Relaxed structures: CaAgAsO4

In CaAgAsO4, one As atom in 4 was replaced by Si, Ge or Mo. All runs used one cell of 28 atoms, in which the atoms and the lattice relaxed.

Si substituting for As in CaAgAsO4 (Cmcm), 1 in 4, spin-polarized, relaxed in r2SCAN:
{"group": "Imm2", "cell": {"a": 5.84, "b": 13.94, "c": 9.318}, "sites": [["Ag", "2a", 0, 0, 0.6986], ["Ag", "2b", 0, 0.5, 0.6785], ["Ag", "4d", 0, 0.2565, 0.3052], ["As", "2a", 0, 0, 0.3526], ["As", "4d", 0, 0.2517, 0.6487], ["Ca", "4d", 0, 0.1203, 0.9985], ["Ca", "4d", 0, 0.3759, 0.005], ["O", "4c", 0.2296, 0.5, 0.4553], ["O", "4c", 0.2326, 0, 0.4628], ["O", "4d", 0, 0.0984, 0.2477], ["O", "4d", 0, 0.1544, 0.7551], ["O", "4d", 0, 0.3477, 0.7574], ["O", "4d", 0, 0.407, 0.2455], ["O", "8e", 0.2335, 0.2514, 0.5389], ["Si", "2b", 0, 0.5, 0.3521]]}

Si substituting for As in CaAgAsO4 (Cmcm), 1 in 4, spin-polarized, relaxed in PBEsol (doubtful):
{"group": "Imm2", "cell": {"a": 5.841, "b": 13.821, "c": 9.279}, "sites": [["Ag", "2a", 0, 0, 0.32], ["Ag", "2b", 0, 0.5, 0.3005], ["Ag", "4d", 0, 0.2443, 0.6964], ["As", "2b", 0, 0.5, 0.6459], ["As", "4d", 0, 0.2483, 0.3529], ["Ca", "4d", 0, 0.1243, 0.9938], ["Ca", "4d", 0, 0.3797, 0.0018], ["O", "4c", 0.2303, 0, 0.5415], ["O", "4c", 0.2334, 0.5, 0.5342], ["O", "4d", 0, 0.0944, 0.7536], ["O", "4d", 0, 0.1507, 0.243], ["O", "4d", 0, 0.347, 0.2452], ["O", "4d", 0, 0.4001, 0.7522], ["O", "8e", 0.2341, 0.2486, 0.4644], ["Si", "2a", 0, 0, 0.6464]]}

Ge substituting for As in CaAgAsO4 (Cmcm), 1 in 4, relaxed in r2SCAN:
{"group": "Imm2", "cell": {"a": 5.89, "b": 13.992, "c": 9.352}, "sites": [["Ag", "2a", 0, 0, 0.6995], ["Ag", "2b", 0, 0.5, 0.6833], ["Ag", "4d", 0, 0.2531, 0.3035], ["As", "2a", 0, 0, 0.3541], ["As", "4d", 0, 0.2504, 0.6473], ["Ca", "4d", 0, 0.1219, 0.0006], ["Ca", "4d", 0, 0.3752, 0.0012], ["Ge", "2b", 0, 0.5, 0.353], ["O", "4c", 0.2324, 0, 0.4625], ["O", "4c", 0.241, 0.5, 0.4655], ["O", "4d", 0, 0.0979, 0.2494], ["O", "4d", 0, 0.1544, 0.7554], ["O", "4d", 0, 0.3471, 0.7542], ["O", "4d", 0, 0.4008, 0.2395], ["O", "8e", 0.2318, 0.2503, 0.538]]}

Ge substituting for As in CaAgAsO4 (Cmcm), 1 in 4, relaxed in PBEsol:
{"group": "Imm2", "cell": {"a": 5.888, "b": 13.878, "c": 9.323}, "sites": [["Ag", "2a", 0, 0, 0.3161], ["Ag", "2b", 0, 0.5, 0.2998], ["Ag", "4d", 0, 0.2474, 0.6974], ["As", "2b", 0, 0.5, 0.6446], ["As", "4d", 0, 0.2496, 0.354], ["Ca", "4d", 0, 0.1249, 0.9983], ["Ca", "4d", 0, 0.3781, 0.9994], ["Ge", "2a", 0, 0, 0.6459], ["O", "4c", 0.2331, 0.5, 0.5345], ["O", "4c", 0.2415, 0, 0.5316], ["O", "4d", 0, 0.1005, 0.7604], ["O", "4d", 0, 0.1515, 0.2458], ["O", "4d", 0, 0.3472, 0.2447], ["O", "4d", 0, 0.4007, 0.7507], ["O", "8e", 0.2325, 0.2497, 0.465]]}

Mo substituting for As in CaAgAsO4 (Cmcm), 1 in 4, spin-polarized, relaxed in r2SCAN:
{"group": "Imm2", "cell": {"a": 5.924, "b": 14.295, "c": 9.368}, "sites": [["Ag", "2a", 0, 0, 0.6926], ["Ag", "2b", 0, 0.5, 0.6795], ["Ag", "4d", 0, 0.2453, 0.3135], ["As", "2a", 0, 0, 0.3532], ["As", "4d", 0, 0.2506, 0.6518], ["Ca", "4d", 0, 0.1267, 0.0046], ["Ca", "4d", 0, 0.3735, 0.9956], ["Mo", "2b", 0, 0.5, 0.3459], ["O", "4c", 0.2327, 0, 0.462], ["O", "4c", 0.2365, 0, 0.9497], ["O", "4d", 0, 0.0945, 0.2465], ["O", "4d", 0, 0.1576, 0.7615], ["O", "4d", 0, 0.3491, 0.7515], ["O", "4d", 0, 0.3943, 0.242], ["O", "8e", 0.2321, 0.2494, 0.5428]]}

Mo substituting for As in CaAgAsO4 (Cmcm), 1 in 4, spin-polarized, relaxed in PBEsol:
{"group": "Imm2", "cell": {"a": 5.902, "b": 14.219, "c": 9.338}, "sites": [["Ag", "2a", 0, 0, 0.6916], ["Ag", "2b", 0, 0.5, 0.68], ["Ag", "4d", 0, 0.246, 0.314], ["As", "2a", 0, 0, 0.3534], ["As", "4d", 0, 0.2505, 0.6518], ["Ca", "4d", 0, 0.1281, 0.0056], ["Ca", "4d", 0, 0.3739, 0.9945], ["Mo", "2b", 0, 0.5, 0.3488], ["O", "4c", 0.2342, 0, 0.4645], ["O", "4c", 0.2363, 0, 0.9492], ["O", "4d", 0, 0.096, 0.2458], ["O", "4d", 0, 0.156, 0.7623], ["O", "4d", 0, 0.3511, 0.751], ["O", "4d", 0, 0.3956, 0.2438], ["O", "8e", 0.2335, 0.249, 0.5403]]}
